Relaxed structures: CdHgTe2

One point defect at a time was put into CdHgTe2: Hg-on-Te antisite (next to 1 Cd and 3 Hg); Hg vacancy; Cd-on-Hg antisite. The perfect cell has 28 atoms. Its lattice was held, and the atoms relaxed.

A neutral Cd-on-Hg antisite in CdHgTe2 (R3m), 28-atom cell, relaxed in PBEsol (VASP):
{"group": "R3", "cell": {"a": 12.181, "c": 22.5}, "sites": [["Cd", "3a", 0, 0, 0.5002], ["Cd", "3a", 0, 0, 0.9998], ["Cd", "9b", 0.0476, 0.2381, 0.1668], ["Cd", "9b", 0.1429, 0.7144, 0.5002], ["Hg", "9b", 0.048, 0.2383, 0.6668], ["Hg", "9b", 0.1429, 0.7143, 0.0001], ["Te", "3a", 0, 0, 0.3751], ["Te", "3a", 0, 0, 0.8748], ["Te", "9b", 0.0475, 0.2375, 0.0418], ["Te", "9b", 0.0475, 0.2381, 0.5413], ["Te", "9b", 0.1428, 0.7143, 0.8746], ["Te", "9b", 0.1431, 0.7147, 0.3751]]}
